Relaxed structures: K2LiP

In K2LiP, every P atom was replaced by As or Sb. Each began in the structure of K2LiP, and the atoms and the lattice relaxed within its symmetry.

K2LiP (R3m), relaxed in PBEsol (VASP) (doubtful: it relaxed to a cell whose proportions differ from the given one's by over 8%):
{"group": "R3m", "cell": {"a": 4.668, "c": 18.829}, "sites": [["K", "3a", 0, 0, 0.0058], ["K", "3a", 0, 0, 0.8179], ["Li", "3a", 0, 0, 0.5771], ["P", "3a", 0, 0, 0.2442]]}

K2LiP (R3m), relaxed in LDA (GPAW):
{"group": "R3m", "cell": {"a": 4.65, "c": 16.353}, "sites": [["K", "3a", 0, 0, 0.0166], ["K", "3a", 0, 0, 0.8082], ["Li", "3a", 0, 0, 0.5755], ["P", "3a", 0, 0, 0.2447]]}

K2LiP (R3m), relaxed in HSEsol (VASP):
{"group": "R3m", "cell": {"a": 4.696, "c": 17.686}, "sites": [["K", "3a", 0, 0, 0.1861], ["K", "3a", 0, 0, 0.9893], ["Li", "3a", 0, 0, 0.4236], ["P", "3a", 0, 0, 0.7559]]}

K2LiP (R3m), relaxed in HSE06 (VASP) (doubtful: it relaxed to a cell whose proportions differ from the given one's by over 8%):
{"group": "R3m", "cell": {"a": 4.709, "c": 18.819}, "sites": [["K", "3a", 0, 0, 0.1823], ["K", "3a", 0, 0, 0.9939], ["Li", "3a", 0, 0, 0.4228], ["P", "3a", 0, 0, 0.756]]}

K2LiAs (R3m), relaxed in LDA (GPAW):
{"group": "R3m", "cell": {"a": 4.778, "c": 16.292}, "sites": [["As", "3a", 0, 0, 0.2455], ["K", "3a", 0, 0, 0.0184], ["K", "3a", 0, 0, 0.8063], ["Li", "3a", 0, 0, 0.5749]]}

K2LiAs (R3m), relaxed in HSEsol (VASP):
{"group": "R3m", "cell": {"a": 4.835, "c": 17.349}, "sites": [["As", "3a", 0, 0, 0.2443], ["K", "3a", 0, 0, 0.0141], ["K", "3a", 0, 0, 0.8109], ["Li", "3a", 0, 0, 0.5757]]}

K2LiAs (R3m), relaxed in HSE06 (VASP):
{"group": "R3m", "cell": {"a": 4.862, "c": 18.194}, "sites": [["As", "3a", 0, 0, 0.244], ["K", "3a", 0, 0, 0.0108], ["K", "3a", 0, 0, 0.814], ["Li", "3a", 0, 0, 0.5763]]}

K2LiSb (R3m), relaxed in PBEsol (Quantum ESPRESSO) (doubtful: two programs disagree under PBEsol):
{"group": "R3m", "cell": {"a": 5.154, "c": 16.793}, "sites": [["K", "3a", 0, 0, 0.0207], ["K", "3a", 0, 0, 0.8034], ["Li", "3a", 0, 0, 0.5735], ["Sb", "3a", 0, 0, 0.2473]]}

K2LiSb (R3m), relaxed in LDA (GPAW):
{"group": "R3m", "cell": {"a": 5.085, "c": 16.204}, "sites": [["K", "3a", 0, 0, 0.199], ["K", "3a", 0, 0, 0.9776], ["Li", "3a", 0, 0, 0.4272], ["Sb", "3a", 0, 0, 0.7511]]}

K2LiSb (R3m), relaxed in HSEsol (VASP):
{"group": "R3m", "cell": {"a": 5.168, "c": 17.036}, "sites": [["K", "3a", 0, 0, 0.0196], ["K", "3a", 0, 0, 0.8048], ["Li", "3a", 0, 0, 0.5742], ["Sb", "3a", 0, 0, 0.2464]]}

K2LiSb (R3m), relaxed in HSE06 (VASP):
{"group": "R3m", "cell": {"a": 5.207, "c": 17.514}, "sites": [["K", "3a", 0, 0, 0.0181], ["K", "3a", 0, 0, 0.8066], ["Li", "3a", 0, 0, 0.5749], ["Sb", "3a", 0, 0, 0.2453]]}

K2LiAs (R3m), held on the lattice of K2LiP, relaxed in r2SCAN (VASP) (doubtful: two programs disagree under PBEsol):
{"group": "R3m", "cell": {"a": 4.759, "c": 17.131}, "sites": [["As", "3a", 0, 0, 0.2452], ["K", "3a", 0, 0, 0.0171], ["K", "3a", 0, 0, 0.807], ["Li", "3a", 0, 0, 0.5757]]}

K2LiAs (R3m), held on the lattice of K2LiP, relaxed in PBEsol (Quantum ESPRESSO) (doubtful: two programs disagree under PBEsol):
{"group": "R3m", "cell": {"a": 4.68, "c": 17.765}, "sites": [["As", "3a", 0, 0, 0.2446], ["K", "3a", 0, 0, 0.0132], ["K", "3a", 0, 0, 0.8107], ["Li", "3a", 0, 0, 0.5765]]}

K2LiAs (R3m), held on the lattice of K2LiP, relaxed in LDA (GPAW):
{"group": "R3m", "cell": {"a": 4.65, "c": 16.363}, "sites": [["As", "3a", 0, 0, 0.2458], ["K", "3a", 0, 0, 0.0189], ["K", "3a", 0, 0, 0.805], ["Li", "3a", 0, 0, 0.5754]]}

K2LiAs (R3m), held on the lattice of K2LiP, relaxed in HSEsol (VASP):
{"group": "R3m", "cell": {"a": 4.697, "c": 17.656}, "sites": [["As", "3a", 0, 0, 0.7555], ["K", "3a", 0, 0, 0.1893], ["K", "3a", 0, 0, 0.9866], ["Li", "3a", 0, 0, 0.4236]]}

K2LiAs (R3m), held on the lattice of K2LiP, relaxed in HSE06 (VASP) (doubtful: it relaxed to a cell whose proportions differ from the given one's by over 8%):
{"group": "R3m", "cell": {"a": 4.711, "c": 18.709}, "sites": [["As", "3a", 0, 0, 0.2443], ["K", "3a", 0, 0, 0.0093], ["K", "3a", 0, 0, 0.8144], ["Li", "3a", 0, 0, 0.5769]]}
